Relaxed structures: BaSrAgBi

Biaxial strain was applied to BaSrAgBi in the (111) plane. Positive strain is tensile. The atoms and the rest of the lattice relaxed, so that the only stress is the imposed one.

BaSrAgBi (F-43m), relaxed in AM05 (VASP):
{"group": "F-43m", "cell": {"a": 8.139}, "sites": [["Ag", "4d", 0.25, 0.25, 0.75], ["Ba", "4a", 0, 0, 0], ["Bi", "4c", 0.25, 0.25, 0.25], ["Sr", "4b", 0, 0, 0.5]]}

BaSrAgBi (F-43m), relaxed in HISS (our DFT code):
{"group": "F-43m", "cell": {"a": 8.268}, "sites": [["Ag", "4c", 0.25, 0.25, 0.25], ["Ba", "4a", 0, 0, 0], ["Bi", "4d", 0.25, 0.25, 0.75], ["Sr", "4b", 0, 0, 0.5]]}

BaSrAgBi (F-43m), +1.5% biaxial strain in the (111) plane, relaxed in HSE06 (our DFT code):
{"group": "R3m", "cell": {"a": 5.929, "c": 14.168}, "sites": [["Ag", "3a", 0, 0, 0.2511], ["Ba", "3a", 0, 0, 0.0003], ["Bi", "3a", 0, 0, 0.7493], ["Sr", "3a", 0, 0, 0.4993]]}

BaSrAgBi (F-43m), +1.5% biaxial strain in the (111) plane, relaxed in PBEsol (our DFT code):
{"group": "R3m", "cell": {"a": 5.812, "c": 13.883}, "sites": [["Ag", "3a", 0, 0, 0.7488], ["Ba", "3a", 0, 0, 0.9994], ["Bi", "3a", 0, 0, 0.2507], ["Sr", "3a", 0, 0, 0.5011]]}

BaSrAgBi (F-43m), +1.5% biaxial strain in the (111) plane, relaxed in r2SCAN (our DFT code):
{"group": "R3m", "cell": {"a": 5.91, "c": 14.108}, "sites": [["Ag", "3a", 0, 0, 0.7487], ["Ba", "3a", 0, 0, 0.9995], ["Bi", "3a", 0, 0, 0.2508], ["Sr", "3a", 0, 0, 0.501]]}

BaSrAgBi (F-43m), +1.5% biaxial strain in the (111) plane, relaxed in AM05 (VASP):
{"group": "R3m", "cell": {"a": 5.842, "c": 13.961}, "sites": [["Ag", "3a", 0, 0, 0.2511], ["Ba", "3a", 0, 0, 0.0006], ["Bi", "3a", 0, 0, 0.7493], ["Sr", "3a", 0, 0, 0.499]]}

BaSrAgBi (F-43m), +1.5% biaxial strain in the (111) plane, relaxed in HISS (our DFT code):
{"group": "R3m", "cell": {"a": 5.934, "c": 14.177}, "sites": [["Ag", "3a", 0, 0, 0.7489], ["Ba", "3a", 0, 0, 0.9997], ["Bi", "3a", 0, 0, 0.2508], ["Sr", "3a", 0, 0, 0.5006]]}

BaSrAgBi (F-43m), +3% biaxial strain in the (111) plane, relaxed in HSE06 (our DFT code):
{"group": "R3m", "cell": {"a": 6.017, "c": 14.049}, "sites": [["Ag", "3a", 0, 0, 0.2519], ["Ba", "3a", 0, 0, 0.0006], ["Bi", "3a", 0, 0, 0.7487], ["Sr", "3a", 0, 0, 0.4988]]}

BaSrAgBi (F-43m), +3% biaxial strain in the (111) plane, relaxed in PBEsol (our DFT code):
{"group": "R3m", "cell": {"a": 5.898, "c": 13.765}, "sites": [["Ag", "3a", 0, 0, 0.748], ["Ba", "3a", 0, 0, 0.9988], ["Bi", "3a", 0, 0, 0.2513], ["Sr", "3a", 0, 0, 0.502]]}

BaSrAgBi (F-43m), +3% biaxial strain in the (111) plane, relaxed in r2SCAN (our DFT code):
{"group": "R3m", "cell": {"a": 5.998, "c": 13.979}, "sites": [["Ag", "3a", 0, 0, 0.2522], ["Ba", "3a", 0, 0, 0.001], ["Bi", "3a", 0, 0, 0.7486], ["Sr", "3a", 0, 0, 0.4982]]}

BaSrAgBi (F-43m), +3% biaxial strain in the (111) plane, relaxed in AM05 (VASP):
{"group": "R3m", "cell": {"a": 5.928, "c": 13.847}, "sites": [["Ag", "3a", 0, 0, 0.7481], ["Ba", "3a", 0, 0, 0.9989], ["Bi", "3a", 0, 0, 0.2512], ["Sr", "3a", 0, 0, 0.5017]]}

BaSrAgBi (F-43m), +3% biaxial strain in the (111) plane, relaxed in HISS (our DFT code):
{"group": "R3m", "cell": {"a": 6.022, "c": 14.057}, "sites": [["Ag", "3a", 0, 0, 0.7481], ["Ba", "3a", 0, 0, 0.9995], ["Bi", "3a", 0, 0, 0.2514], ["Sr", "3a", 0, 0, 0.501]]}

BaSrAgBi (F-43m), +4.5% biaxial strain in the (111) plane, relaxed in HSE06 (our DFT code):
{"group": "R3m", "cell": {"a": 6.105, "c": 13.947}, "sites": [["Ag", "3a", 0, 0, 0.7474], ["Ba", "3a", 0, 0, 0.9992], ["Bi", "3a", 0, 0, 0.2518], ["Sr", "3a", 0, 0, 0.5016]]}

BaSrAgBi (F-43m), +4.5% biaxial strain in the (111) plane, relaxed in PBEsol (our DFT code):
{"group": "R3m", "cell": {"a": 5.984, "c": 13.666}, "sites": [["Ag", "3a", 0, 0, 0.2526], ["Ba", "3a", 0, 0, 0.0018], ["Bi", "3a", 0, 0, 0.7483], ["Sr", "3a", 0, 0, 0.4974]]}

BaSrAgBi (F-43m), +4.5% biaxial strain in the (111) plane, relaxed in r2SCAN (our DFT code):
{"group": "R3m", "cell": {"a": 6.085, "c": 13.87}, "sites": [["Ag", "3a", 0, 0, 0.7471], ["Ba", "3a", 0, 0, 0.9985], ["Bi", "3a", 0, 0, 0.252], ["Sr", "3a", 0, 0, 0.5024]]}

BaSrAgBi (F-43m), +4.5% biaxial strain in the (111) plane, relaxed in AM05 (VASP):
{"group": "R3m", "cell": {"a": 6.014, "c": 13.75}, "sites": [["Ag", "3a", 0, 0, 0.7476], ["Ba", "3a", 0, 0, 0.9985], ["Bi", "3a", 0, 0, 0.2516], ["Sr", "3a", 0, 0, 0.5023]]}

BaSrAgBi (F-43m), +4.5% biaxial strain in the (111) plane, relaxed in HISS (our DFT code):
{"group": "R3m", "cell": {"a": 6.109, "c": 13.955}, "sites": [["Ag", "3a", 0, 0, 0.7474], ["Ba", "3a", 0, 0, 0.9994], ["Bi", "3a", 0, 0, 0.2519], ["Sr", "3a", 0, 0, 0.5013]]}

BaSrAgBi (F-43m), +4.5% biaxial strain in the (111) plane, other dimensions held, relaxed in HSE06 (our DFT code):
{"group": "R3m", "cell": {"a": 6.105, "c": 14.309}, "sites": [["Ag", "3a", 0, 0, 0.7481], ["Ba", "3a", 0, 0, 0.9998], ["Bi", "3a", 0, 0, 0.2513], ["Sr", "3a", 0, 0, 0.5009]]}

BaSrAgBi (F-43m), +4.5% biaxial strain in the (111) plane, other dimensions held, relaxed in PBEsol (our DFT code):
{"group": "R3m", "cell": {"a": 5.984, "c": 14.026}, "sites": [["Ag", "3a", 0, 0, 0.252], ["Ba", "3a", 0, 0, 0.0008], ["Bi", "3a", 0, 0, 0.7487], ["Sr", "3a", 0, 0, 0.4984]]}

BaSrAgBi (F-43m), +4.5% biaxial strain in the (111) plane, other dimensions held, relaxed in r2SCAN (our DFT code):
{"group": "R3m", "cell": {"a": 6.085, "c": 14.263}, "sites": [["Ag", "3a", 0, 0, 0.7477], ["Ba", "3a", 0, 0, 0.9994], ["Bi", "3a", 0, 0, 0.2514], ["Sr", "3a", 0, 0, 0.5014]]}

BaSrAgBi (F-43m), +4.5% biaxial strain in the (111) plane, other dimensions held, relaxed in AM05 (VASP):
{"group": "R3m", "cell": {"a": 6.014, "c": 14.098}, "sites": [["Ag", "3a", 0, 0, 0.748], ["Ba", "3a", 0, 0, 0.9993], ["Bi", "3a", 0, 0, 0.2512], ["Sr", "3a", 0, 0, 0.5014]]}

BaSrAgBi (F-43m), +4.5% biaxial strain in the (111) plane, other dimensions held, relaxed in HISS (our DFT code):
{"group": "R3m", "cell": {"a": 6.109, "c": 14.32}, "sites": [["Ag", "3a", 0, 0, 0.7481], ["Ba", "3a", 0, 0, 0.9999], ["Bi", "3a", 0, 0, 0.2514], ["Sr", "3a", 0, 0, 0.5006]]}
